Relaxed structures: SrGe2As2

One point defect at a time was put into a sheet of SrGe2As2: Ge vacancy; As vacancy; Sr vacancy. The perfect cell has 35 atoms. Its lattice was held, and the atoms relaxed.

A sheet of SrGe2As2, relaxed in r2SCAN (VASP):
35
Lattice="9.8754 -3.4209 0 -1.9751 10.2628 0 0 0 19.5561" pbc="T T F"
Ge 7.9 -2.281 6.407
Ge 1.975 1.14 6.407
Ge 5.925 1.14 6.407
Ge 0 4.561 6.407
Ge 3.95 4.561 6.407
Ge 7.9 4.561 6.407
Ge 1.975 7.982 6.407
As 5.925 -1.14 7.668
As 0 2.281 7.668
As 3.95 2.281 7.668
As 7.9 2.281 7.668
As 1.975 5.702 7.668
As 5.925 5.702 7.668
As 0 9.123 7.668
Sr 0 0 9.778
Sr 3.95 0 9.778
Sr 7.9 0 9.778
Sr 1.975 3.421 9.778
Sr 5.925 3.421 9.778
Sr 0 6.842 9.778
Sr 3.95 6.842 9.778
As 7.9 -2.281 11.888
As 1.975 1.14 11.888
As 5.925 1.14 11.888
As 0 4.561 11.888
As 3.95 4.561 11.888
As 7.9 4.561 11.888
As 1.975 7.982 11.888
Ge 5.925 -1.14 13.149
Ge 0 2.281 13.149
Ge 3.95 2.281 13.149
Ge 7.9 2.281 13.149
Ge 1.975 5.702 13.149
Ge 5.925 5.702 13.149
Ge 0 9.123 13.149

A sheet of SrGe2As2, relaxed in PBEsol (GPAW):
35
Lattice="9.8009 -3.3951 0 -1.9602 10.1854 0 0 0 19.5561" pbc="T T F"
Ge 7.841 -2.263 6.421
Ge 1.96 1.132 6.421
Ge 5.881 1.132 6.421
Ge 0 4.527 6.421
Ge 3.92 4.527 6.421
Ge 7.841 4.527 6.421
Ge 1.96 7.922 6.421
As 5.881 -1.132 7.692
As 0 2.263 7.692
As 3.92 2.263 7.692
As 7.841 2.263 7.692
As 1.96 5.659 7.692
As 5.881 5.659 7.692
As 0 9.054 7.692
Sr 0 0 9.778
Sr 3.92 0 9.778
Sr 7.841 0 9.778
Sr 1.96 3.395 9.778
Sr 5.881 3.395 9.778
Sr 0 6.79 9.778
Sr 3.92 6.79 9.778
As 7.841 -2.263 11.864
As 1.96 1.132 11.864
As 5.881 1.132 11.864
As 0 4.527 11.864
As 3.92 4.527 11.864
As 7.841 4.527 11.864
As 1.96 7.922 11.864
Ge 5.881 -1.132 13.135
Ge 0 2.263 13.135
Ge 3.92 2.263 13.135
Ge 7.841 2.263 13.135
Ge 1.96 5.659 13.135
Ge 5.881 5.659 13.135
Ge 0 9.054 13.135

A neutral Ge vacancy in a sheet of SrGe2As2, 35-atom cell, relaxed in r2SCAN (VASP):
34
Lattice="9.8754 -3.4209 0 -1.9751 10.2628 0 0 0 19.5561" pbc="T T F"
Ge 7.905 -2.285 6.429
Ge 1.977 1.146 6.429
Ge 5.915 1.13 6.443
Ge -0.006 4.56 6.429
Ge 3.947 4.575 6.443
Ge 7.914 4.557 6.443
Ge 1.975 7.982 6.456
As 5.935 -1.156 7.687
As 0 2.281 7.668
As 3.941 2.286 7.677
As 7.9 2.27 7.677
As 1.957 5.7 7.687
As 5.934 5.707 7.677
As 0.008 9.139 7.687
Sr 0.01 0.037 9.847
Sr 3.996 0.02 9.816
Sr 7.928 -0.027 9.847
Sr 1.938 3.411 9.847
Sr 5.925 3.421 9.805
Sr 3.945 6.792 9.816
Sr -0.04 6.871 9.816
As 7.869 -2.317 11.862
As 2.022 1.131 11.862
As 5.995 1.152 11.894
As 3.926 4.495 11.894
As -0.015 4.607 11.862
As 7.855 4.616 11.894
As 1.975 7.982 11.892
Ge 5.988 -1.166 13.001
Ge 1.922 5.66 13.001
Ge -0.009 9.189 13.001
Ge 3.924 2.2 13.096
Ge 7.983 2.298 13.096
Ge 5.869 5.765 13.096

A neutral Ge vacancy in a sheet of SrGe2As2, 35-atom cell, relaxed in PBEsol (GPAW):
34
Lattice="9.8009 -3.3951 0 -1.9602 10.1854 0 0 0 19.5561" pbc="T T F"
Ge 7.836 -2.268 6.441
Ge 1.966 1.13 6.441
Ge 5.873 1.12 6.448
Ge -0.001 4.533 6.441
Ge 3.913 4.539 6.448
Ge 7.855 4.527 6.448
Ge 1.96 7.922 6.464
As 5.885 -1.143 7.709
As 0 2.263 7.675
As 3.913 2.266 7.694
As 7.843 2.256 7.694
As 1.948 5.661 7.709
As 5.886 5.664 7.694
As 0.008 9.063 7.709
Sr 0.009 0.023 9.828
Sr 3.954 0.024 9.829
Sr 7.857 -0.019 9.828
Sr 1.936 3.391 9.828
Sr 5.881 3.395 9.806
Sr 3.924 6.75 9.829
Sr -0.037 6.807 9.829
As 7.847 -2.274 11.846
As 1.967 1.142 11.846
As -0.012 4.527 11.846
As 5.947 1.143 11.874
As 3.897 4.463 11.874
As 7.797 4.579 11.874
As 1.96 7.922 11.87
Ge 5.947 -1.154 13.008
Ge 1.908 5.613 13.008
Ge -0.013 9.122 13.008
Ge 3.888 2.185 13.079
Ge 7.925 2.275 13.079
Ge 5.829 5.726 13.079

A neutral As vacancy in a sheet of SrGe2As2, 35-atom cell, spin-polarized, relaxed in r2SCAN (VASP):
34
Lattice="9.8754 -3.4209 0 -1.9751 10.2628 0 0 0 19.5561" pbc="T T F"
Ge 1.975 1.14 6.424
Ge 7.903 -2.293 6.455
Ge 5.939 1.136 6.459
Ge -0.003 4.575 6.459
Ge 3.938 4.565 6.455
Ge 7.89 4.552 6.459
Ge 1.985 7.991 6.455
As 5.936 -1.146 7.72
As 0.004 2.278 7.695
As 3.946 2.278 7.695
As 7.9 2.281 7.735
As 1.974 5.714 7.72
As 5.915 5.695 7.72
As 0 9.128 7.695
Sr 3.968 -0.007 9.769
Sr 1.972 3.44 9.769
Sr 7.885 6.83 9.769
Sr 7.916 -0.005 9.855
Sr 5.913 3.41 9.855
Sr 3.95 6.842 9.882
Sr -0.003 6.858 9.855
As 7.938 -2.281 11.93
As 5.903 1.142 11.935
As 0.009 4.541 11.935
As 3.931 4.529 11.93
As 7.913 4.579 11.935
As 1.957 8.015 11.93
Ge 0.35 2.076 12.716
Ge 3.598 2.08 12.716
Ge 0.003 9.528 12.716
Ge 5.922 -1.13 13.182
Ge 7.9 2.281 13.178
Ge 1.967 5.694 13.182
Ge 5.936 5.699 13.182

A neutral As vacancy in a sheet of SrGe2As2, 35-atom cell, spin-polarized, relaxed in PBEsol (GPAW):
34
Lattice="9.8009 -3.3951 0 -1.9602 10.1854 0 0 0 19.5561" pbc="T T F"
Ge 1.96 1.132 6.428
Ge 7.842 -2.285 6.461
Ge 5.912 1.118 6.482
Ge 3.901 4.537 6.461
Ge 7.814 4.506 6.482
Ge -0.004 4.56 6.482
Ge 1.978 7.934 6.461
As 5.902 -1.149 7.746
As -0.002 2.266 7.701
As 3.924 2.264 7.701
As 5.855 5.648 7.746
As 1.964 5.686 7.746
As -0.001 9.051 7.701
As 7.841 2.263 7.784
Sr 3.941 -0.008 9.737
Sr 1.956 3.417 9.737
Sr 7.824 6.776 9.737
Sr 7.855 -0.011 9.877
Sr 5.864 3.388 9.877
Sr 0.002 6.808 9.877
Sr 3.92 6.79 9.927
As 7.915 -2.277 11.924
As 5.831 1.134 11.928
As 0.023 4.483 11.928
As 3.871 4.469 11.924
As 7.867 4.569 11.928
As 1.935 7.994 11.924
Ge 1.965 -0.615 12.661
Ge 0.445 2.001 12.661
Ge 3.471 2.009 12.661
Ge 5.903 -1.126 13.175
Ge 7.841 2.263 13.152
Ge 5.874 5.636 13.175
Ge 1.944 5.676 13.175

A neutral Sr vacancy in a sheet of SrGe2As2, 35-atom cell, relaxed in r2SCAN (VASP):
34
Lattice="9.8754 -3.4209 0 -1.9751 10.2628 0 0 0 19.5561" pbc="T T F"
Ge 7.884 -2.269 6.393
Ge 1.993 1.149 6.393
Ge 7.899 4.541 6.393
Ge 5.925 1.14 6.459
Ge 0.023 4.515 6.484
Ge 3.979 4.605 6.484
Ge 1.923 7.985 6.484
As 0.002 2.218 7.646
As 5.979 5.735 7.646
As -0.056 9.152 7.646
As 5.9 -1.144 7.671
As 3.959 2.304 7.671
As 7.916 2.261 7.671
As 1.975 5.702 7.71
Sr 7.952 -0.102 9.766
Sr 3.836 0.007 9.766
Sr 1.912 3.326 9.79
Sr 5.988 3.516 9.766
Sr 4.064 6.835 9.79
Sr -0.051 6.944 9.79
As 5.925 1.14 11.846
As 7.956 -2.31 11.91
As 1.922 1.107 11.91
As 3.941 4.538 11.885
As -0.016 4.581 11.885
As 7.898 4.624 11.91
As 2 7.986 11.885
Ge 5.977 -1.143 13.073
Ge 3.922 2.237 13.073
Ge 7.877 2.327 13.073
Ge 1.975 5.702 13.097
Ge 0.002 2.301 13.163
Ge 5.907 5.693 13.163
Ge 0.016 9.111 13.163

A neutral Sr vacancy in a sheet of SrGe2As2, 35-atom cell, relaxed in PBEsol (GPAW):
34
Lattice="9.8009 -3.3951 0 -1.9602 10.1854 0 0 0 19.5561" pbc="T T F"
Ge 7.821 -2.251 6.411
Ge 1.981 1.142 6.411
Ge 7.84 4.504 6.411
Ge 5.881 1.132 6.472
Ge 0.026 4.468 6.504
Ge 3.959 4.579 6.504
Ge 1.896 7.929 6.504
As 5.852 -1.137 7.694
As 0.002 2.186 7.686
As 7.86 2.242 7.694
As 3.929 2.291 7.694
As 1.96 5.659 7.731
As 5.946 5.699 7.686
As -0.068 9.09 7.686
Sr 7.887 -0.096 9.765
Sr 3.814 0.008 9.765
Sr 1.9 3.307 9.791
Sr 5.94 3.483 9.765
Sr 4.027 6.782 9.791
Sr -0.046 6.886 9.791
As 5.881 1.132 11.825
As 7.908 -2.3 11.87
As 1.895 1.091 11.87
As -0.019 4.548 11.862
As 3.911 4.5 11.862
As 7.839 4.604 11.87
As 1.988 7.928 11.862
Ge 5.945 -1.139 13.052
Ge 3.882 2.211 13.052
Ge 0.001 2.287 13.145
Ge 7.815 2.323 13.052
Ge 5.86 5.648 13.145
Ge 1.96 5.659 13.084
Ge 0.02 9.041 13.145
